Relaxed structures: EuGaGe

One point defect at a time was put into EuGaGe: Ga vacancy; Eu vacancy (site 1 of 2); Eu interstitial. The perfect cell has 36 atoms. Its lattice was held, and the atoms relaxed.

EuGaGe (P63/mmc), spin-polarized, relaxed in r2SCAN:
{"group": "P6_3/mmc", "cell": {"a": 4.221, "c": 17.972}, "sites": [["Eu", "2a", 0, 0, 0], ["Eu", "2b", 0, 0, 0.25], ["Ga", "4f", "1/3", "2/3", 0.146], ["Ge", "4f", "1/3", "2/3", 0.6117]]}

A neutral Ga vacancy in EuGaGe (P63/mmc), 36-atom cell, spin-polarized, relaxed in PBEsol:
{"group": "P31m", "cell": {"a": 7.3, "c": 17.09}, "sites": [["Eu", "3c", 0, 0.6671, 0.7518], ["Eu", "3c", 0, 0.6682, 0.4984], ["Eu", "3c", 0, 0.67, 0.0055], ["Eu", "3c", 0, 0.6835, 0.2424], ["Ga", "1a", 0, 0, 0.3595], ["Ga", "2b", "1/3", "2/3", 0.1362], ["Ga", "2b", "1/3", "2/3", 0.3439], ["Ga", "3c", 0, 0.3339, 0.648], ["Ga", "3c", 0, 0.3341, 0.8551], ["Ge", "1a", 0, 0, 0.6128], ["Ge", "1a", 0, 0, 0.8909], ["Ge", "2b", "1/3", "2/3", 0.6116], ["Ge", "2b", "1/3", "2/3", 0.8918], ["Ge", "3c", 0, 0.3247, 0.1202], ["Ge", "3c", 0, 0.3368, 0.3865]]}

A neutral Ga vacancy in EuGaGe (P63/mmc), 36-atom cell, spin-polarized, relaxed in r2SCAN:
{"group": "P31m", "cell": {"a": 7.311, "c": 17.972}, "sites": [["Eu", "3c", 0, 0.667, 0.7518], ["Eu", "3c", 0, 0.667, 0.4978], ["Eu", "3c", 0, 0.6716, 0.0066], ["Eu", "3c", 0, 0.681, 0.2418], ["Ga", "1a", 0, 0, 0.3599], ["Ga", "2b", "1/3", "2/3", 0.1326], ["Ga", "2b", "1/3", "2/3", 0.3466], ["Ga", "3c", 0, 0.3335, 0.6458], ["Ga", "3c", 0, 0.3342, 0.8573], ["Ge", "1a", 0, 0, 0.6123], ["Ge", "1a", 0, 0, 0.8906], ["Ge", "2b", "1/3", "2/3", 0.612], ["Ge", "2b", "1/3", "2/3", 0.8919], ["Ge", "3c", 0, 0.327, 0.1215], ["Ge", "3c", 0, 0.3358, 0.3856]]}

A neutral Eu vacancy (site 1 of 2) in EuGaGe (P63/mmc), 36-atom cell, spin-polarized, relaxed in PBEsol:
{"group": "P-31m", "cell": {"a": 7.3, "c": 17.09}, "sites": [["Eu", "1b", 0, 0, 0.5], ["Eu", "2c", "1/3", "2/3", 0], ["Eu", "2d", "1/3", "2/3", 0.5], ["Eu", "2e", 0, 0, 0.2481], ["Eu", "4h", "1/3", "2/3", 0.2498], ["Ga", "6k", 0, 0.3328, 0.351], ["Ga", "6k", 0, 0.3368, 0.1463], ["Ge", "6k", 0, 0.3298, 0.8894], ["Ge", "6k", 0, 0.3336, 0.6115]]}

A neutral Eu vacancy (site 1 of 2) in EuGaGe (P63/mmc), 36-atom cell, spin-polarized, relaxed in r2SCAN:
{"group": "P-31m", "cell": {"a": 7.311, "c": 17.972}, "sites": [["Eu", "1b", 0, 0, 0.5], ["Eu", "2c", "1/3", "2/3", 0], ["Eu", "2d", "1/3", "2/3", 0.5], ["Eu", "2e", 0, 0, 0.2493], ["Eu", "4h", "1/3", "2/3", 0.2503], ["Ga", "6k", 0, 0.3331, 0.3538], ["Ga", "6k", 0, 0.335, 0.1441], ["Ge", "6k", 0, 0.3319, 0.8863], ["Ge", "6k", 0, 0.3334, 0.6121]]}

A neutral Eu interstitial in EuGaGe (P63/mmc), 36-atom cell, spin-polarized, relaxed in PBEsol:
{"group": "P-62m", "cell": {"a": 7.3, "c": 17.09}, "sites": [["Eu", "1b", 0, 0, 0.5], ["Eu", "3f", 0, 0.6678, 0], ["Eu", "3g", 0, 0.6015, 0.5], ["Eu", "6i", 0, 0.6509, 0.2437], ["Ga", "2e", 0, 0, 0.1008], ["Ga", "4h", "1/3", "2/3", 0.1004], ["Ga", "6i", 0, 0.3102, 0.3828], ["Ge", "2e", 0, 0, 0.3208], ["Ge", "4h", "1/3", "2/3", 0.3584], ["Ge", "6i", 0, 0.3318, 0.1324]]}

A neutral Eu interstitial in EuGaGe (P63/mmc), 36-atom cell, spin-polarized, relaxed in r2SCAN:
{"group": "P-62m", "cell": {"a": 7.311, "c": 17.972}, "sites": [["Eu", "1b", 0, 0, 0.5], ["Eu", "3f", 0, 0.666, 0], ["Eu", "3g", 0, 0.599, 0.5], ["Eu", "6i", 0, 0.6529, 0.2444], ["Ga", "2e", 0, 0, 0.1], ["Ga", "4h", "1/3", "2/3", 0.1016], ["Ga", "6i", 0, 0.3121, 0.3843], ["Ge", "2e", 0, 0, 0.3274], ["Ge", "4h", "1/3", "2/3", 0.3581], ["Ge", "6i", 0, 0.3317, 0.1323]]}
